Relaxed structures: Li4NbFe3O12

One point defect at a time was put into Li4NbFe3O12: Fe-on-Li antisite (site 4 of 4); Fe vacancy (site 2 of 3); Li-on-Fe antisite (site 3 of 3). The perfect cell has 40 atoms. Its lattice was held, and the atoms relaxed.

A neutral Fe-on-Li antisite (site 4 of 4) in Li4NbFe3O12 (P2), 40-atom cell, spin-polarized, not the ground state, relaxed in PBEsol:
40
Lattice="-4.7354 0 -4.8542 4.9355 0 -4.8406 0 -8.0827 0" pbc="T T T"
O -1.315 -5.734 -8.2
O -0.742 -3.106 -8.16
O -0.991 -0.492 -7.958
Li 0.04 -4.872 -7.258
Fe 0.166 -1.79 -7.278
O 1.603 -5.616 -6.474
O 1.289 -0.479 -6.507
O 1.229 -3.087 -6.42
O -0.788 -1.916 -5.767
O 3.569 -4.344 -5.685
O 4.004 -1.807 -5.723
O -1.27 -7.017 -5.617
O 3.5 -6.976 -5.644
O -1.077 -4.434 -5.607
Fe -2.264 -5.641 -4.883
Li -2.286 -1.173 -4.892
Fe 2.464 -5.641 -4.812
Fe 0.1 -3.279 -4.847
Li 2.486 -1.173 -4.803
Li 0.1 -0.037 -4.847
O -3.3 -6.976 -4.051
O 1.47 -7.017 -4.078
O 1.277 -4.434 -4.088
O -3.369 -4.344 -4.01
O -3.803 -1.807 -3.972
O 0.988 -1.916 -3.928
O -1.029 -3.087 -3.275
O -1.403 -5.616 -3.221
O -1.089 -0.479 -3.188
Nb -2.368 -7.412 -2.427
Nb 2.468 -7.332 -2.42
Li 0.16 -4.872 -2.437
Fe -2.368 -4.212 -2.427
Li 2.468 -3.93 -2.42
Fe 0.034 -1.79 -2.417
O 1.191 -0.492 -1.737
O 1.515 -5.734 -1.494
O 0.942 -3.106 -1.535
Li 0 -7.971 0
Fe 0 -3.096 0

A neutral Fe vacancy (site 2 of 3) in Li4NbFe3O12 (P2), 40-atom cell, spin-polarized, not the ground state, relaxed in r2SCAN:
39
Lattice="-4.7104 0 -4.8637 4.9234 0 -4.8636 0 -8.1098 0" pbc="T T T"
O -0.765 -3.147 -8.351
O -1.127 -0.431 -8.295
O -1.252 -5.727 -8.181
Nb -2.114 -7.387 -7.364
Li 0.16 -4.795 -7.296
Li -2.243 -4.081 -7.268
Nb 2.433 -7.387 -7.227
O 1.571 -5.727 -6.41
O 1.447 -0.431 -6.296
O 1.085 -3.147 -6.24
O 3.612 -6.844 -5.664
O -1.286 -7.14 -5.632
O -1.096 -4.491 -5.565
O 3.66 -4.353 -5.583
O -1.025 -2.043 -5.548
Li 0.196 -8.078 -4.866
Li 4.834 -8.078 -4.861
Fe -2.302 -5.717 -4.864
Fe 2.515 -5.653 -4.864
Fe -4.646 -3.172 -4.883
Li 2.515 -1.371 -4.864
Li -2.302 -0.72 -4.864
Fe 0.042 -3.172 -4.844
O -3.508 -4.491 -4.163
O -3.579 -2.043 -4.18
O -3.318 -7.14 -4.095
O 1.418 -6.844 -4.064
O 1.37 -4.353 -4.144
O 0.969 -1.821 -3.974
O -1.412 -5.739 -3.337
O -0.862 -3.108 -3.205
O -1.085 -0.468 -3.115
Li -2.361 -4.081 -2.459
Li 0.053 -5.069 -2.432
Fe 0.053 -1.697 -2.432
O 0.969 -3.108 -1.658
O 1.191 -0.468 -1.748
O 1.519 -5.739 -1.526
O -0.863 -1.821 -0.89

A neutral Fe vacancy (site 2 of 3) in Li4NbFe3O12 (P2), 40-atom cell, spin-polarized, not the ground state, relaxed in PBEsol:
39
Lattice="-4.7354 0 -4.8542 4.9355 0 -4.8406 0 -8.0827 0" pbc="T T T"
O -0.737 -3.142 -8.303
O -1.153 -0.444 -8.289
O -1.328 -5.695 -8.118
Nb -2.164 -7.401 -7.344
Li 0.15 -4.807 -7.271
Li -2.219 -3.927 -7.284
Li 2.519 -3.927 -7.258
Nb 2.464 -7.401 -7.198
O 1.628 -5.695 -6.424
O 1.453 -0.444 -6.254
O 1.037 -3.142 -6.239
O 4.06 -1.853 -5.737
O -1.305 -7.107 -5.642
O 3.617 -6.839 -5.631
O -1.14 -4.469 -5.583
O 3.707 -4.371 -5.538
O -1.034 -2 -5.506
Li 0.167 -8.077 -4.853
Fe -2.318 -5.655 -4.851
Fe -4.661 -3.18 -4.853
Li -2.318 -0.722 -4.851
Li 4.868 -8.077 -4.835
Fe 2.518 -5.622 -4.844
Fe 0.026 -3.18 -4.849
Li 2.518 -1.397 -4.844
O 1.328 -4.371 -4.15
O -3.601 -2 -4.196
O -3.331 -7.107 -4.06
O 1.419 -6.839 -4.057
O -3.495 -4.469 -4.118
O 0.976 -1.853 -3.951
O -1.406 -5.733 -3.37
O -0.886 -3.114 -3.22
O -1.087 -0.478 -3.104
Li 0.05 -4.931 -2.424
Fe 0.05 -1.748 -2.424
O 1.187 -0.478 -1.744
O 0.986 -3.114 -1.628
O 1.506 -5.733 -1.477

A neutral Li-on-Fe antisite (site 3 of 3) in Li4NbFe3O12 (P2), 40-atom cell, spin-polarized, not the ground state, relaxed in r2SCAN:
40
Lattice="-4.7104 0 -4.8637 4.9234 0 -4.8636 0 -8.1098 0" pbc="T T T"
O -0.825 -3.027 -8.16
O -1.395 -5.692 -8.084
O -0.944 -0.49 -8.073
Li 0.16 -4.784 -7.296
Fe 0.16 -1.757 -7.296
Li -2.25 -3.946 -7.231
Nb -2.135 -7.387 -7.107
O 1.715 -5.692 -6.507
O 1.263 -0.49 -6.518
O 1.145 -3.027 -6.431
O -0.838 -1.888 -5.775
O 3.972 -1.825 -5.789
O -1.177 -7.226 -5.62
O -0.878 -4.393 -5.583
O 3.43 -7.1 -5.468
O 3.722 -4.429 -5.523
Fe 2.515 -5.67 -4.864
Li -2.302 -5.595 -4.864
Fe 0.145 -3.204 -4.9
Li -2.302 -1.115 -4.864
Li 2.515 -1.098 -4.864
Li 4.874 -0.133 -4.887
Fe 4.885 -3.204 -4.827
Li 0.156 -0.133 -4.84
O 1.599 -7.1 -4.259
O 1.308 -4.429 -4.205
O -3.427 -7.226 -4.107
O -3.726 -4.393 -4.144
O -3.766 -1.888 -3.953
O 1.058 -1.825 -3.938
O -0.848 -3.081 -3.337
O -1.082 -0.489 -3.178
O -1.433 -5.741 -3.016
Nb -2.469 -7.387 -2.621
Li -2.354 -3.946 -2.496
Li 0.053 -4.757 -2.432
Fe 0.053 -1.77 -2.432
O 1.539 -5.741 -1.847
O 1.188 -0.489 -1.686
O 0.955 -3.081 -1.527

A neutral Li-on-Fe antisite (site 3 of 3) in Li4NbFe3O12 (P2), 40-atom cell, spin-polarized, not the ground state, relaxed in PBEsol:
40
Lattice="-4.7354 0 -4.8542 4.9355 0 -4.8406 0 -8.0827 0" pbc="T T T"
Fe 0.154 -3.235 -9.602
O -1.377 -5.702 -8.104
O -0.83 -3.014 -8.116
O -0.972 -0.463 -8.037
Li 0.15 -4.844 -7.271
Fe 0.15 -1.658 -7.271
Nb -2.223 -7.337 -7.058
O 1.272 -0.463 -6.505
O 1.677 -5.702 -6.438
O 1.13 -3.014 -6.426
O 3.965 -1.862 -5.772
O -0.804 -1.831 -5.743
O -1.194 -7.193 -5.602
O -0.904 -4.37 -5.569
O 3.423 -7.099 -5.482
O 3.697 -4.413 -5.501
Li -2.318 -5.575 -4.851
Fe 0.146 -3.235 -4.94
Li -2.318 -1.155 -4.851
Li 4.887 -0.119 -4.858
Fe 2.518 -5.648 -4.844
Li 2.518 -1.031 -4.844
Li 0.148 -0.119 -4.83
O 1.613 -7.099 -4.206
O 1.339 -4.413 -4.187
O -3.441 -7.193 -4.1
O -3.731 -4.37 -4.132
O -3.832 -1.831 -3.959
O 1.071 -1.862 -3.916
O -0.837 -3.086 -3.356
O -1.077 -0.512 -3.165
O -1.491 -5.68 -2.994
Nb -2.413 -7.337 -2.644
Li -2.328 -3.911 -2.452
Li 0.05 -4.791 -2.424
Li 2.428 -3.911 -2.395
Fe 0.05 -1.803 -2.424
O 1.591 -5.68 -1.853
O 1.177 -0.512 -1.682
O 0.937 -3.086 -1.492
